CuAu2Sb (Pmmm)

This crystal was derived from InAu2Sb (Pmmm) by replacing In by Cu.

Method
VASP relaxed the cell in PBEsol, with PBE PAW potentials (Cu, Sb, Au), a 500 eV cutoff, Gaussian smearing of 0.1 eV. That geometry also served for the hybrid HSE06 (VASP). A copy was also relaxed with the machine-learned potential SevenNet-l3i5 and r2SCAN (VASP).

Computing times, on virtual CPUs of a shared Intel Xeon server
Method | k-points | One run
PBEsol (VASP) | 10×10×7 | 1.9 min on 1 CPU
r2SCAN (VASP) | 10×10×7 | 2.5 min on 4 CPUs
r2SCAN-L (VASP) | 10×10×7 | 2.2 min on 2 CPUs
HSE06 (VASP) | 8×8×6 | 11 min on 16 CPUs
SevenNet-l3i5 | n/a | under 1 s on 1 CPU
One run is the wall time to compute the 4-atom cell from scratch, at fixed geometry with those k-points, plus any analysis of its bands, orbitals and charges, which differs between methods. HSE06 (VASP) takes its exact exchange from every second k-point along each axis.

The relaxed crystal lies within 0.1 Å of the higher symmetry P4/mmm. In a test of crystals so near a higher symmetry, about one in twenty had stopped over 1 meV per atom short of its minimum. The Fermi velocity is from interpolated bands, which at times puts it 10 to 20% too low. HSE06 tends to make a metal's bands too wide and its moments too large, so a GGA is often nearer to measurement. The density of states is a broadened average over interpolated bands, and can be 20% or more from the value at the Fermi level itself.

Structure
The crystal is orthorhombic (Pmmm). Its primitive cell in POSCAR format:
CuAu2Sb
1.0
3.8878 0 0
0 3.8451 0
0 0 5.2766
Cu Sb Au
1 1 2
Direct
0 0 0.5
0.5 0.5 0
0 0 0
0.5 0.5 0.5

Stability
At 0 K, SevenNet-l3i5 finds it unstable, with imaginary vibration at the zone centre (down to 34i cm⁻¹). In PBEsol it is unstable against its elements.

Properties
Property | Method and value
Formation energy (eV/atom) | PBEsol gives 0.195, SevenNet-l3i5 gives 0.167, r2SCAN gives 0.162
Volume per atom (Å³) | PBEsol gives 19.72, SevenNet-l3i5 gives 21.34, r2SCAN gives 20.25
Density of states at E_F (states/eV per atom) | PBEsol gives 0.38, HSE06 gives 0.30, r2SCAN gives 0.36
Mean Fermi velocity (10⁵ m/s) | PBEsol gives 9.4, HSE06 gives 12.1, r2SCAN gives 10.1

It has no band gap in PBEsol. It has none in HSE06 either. With 13×13×9 k-points in place of 10×10×7, PBEsol gives a density of states at E_F of 0.42 states/eV per atom. Local-orbital optB88-vdW in the program SIESTA has no result, as it relaxes the crystal to another structure.